Relaxed structures: Ge

In pure Ge, every Ge atom was replaced by Si or Sn. Each began in the structure of Ge, and the atoms and the lattice relaxed within its symmetry.

Si (P63/mmc), relaxed in vdW-DF-cx (SIESTA):
{"group": "P6_3/mmc", "cell": {"a": 3.863, "c": 6.39}, "sites": [["Si", "4f", "1/3", "2/3", 0.5631]]}

Sn (P63/mmc), relaxed in vdW-DF-cx (SIESTA):
{"group": "P6_3/mmc", "cell": {"a": 4.651, "c": 7.653}, "sites": [["Sn", "4f", "1/3", "2/3", 0.5628]]}
